Relaxed structures: RuO2

In RuO2, every Ru atom was replaced by Ti or Ir. Each began in the structure of RuO2, and the atoms and the lattice relaxed within its symmetry.

TiO2 (Pa-3), unstable to distortion according to a learned potential, relaxed in PBEsol:
{"group": "Pa-3", "cell": {"a": 4.844}, "sites": [["O", "8c", 0.1592, 0.6592, 0.8408], ["Ti", "4a", 0, 0, 0]]}
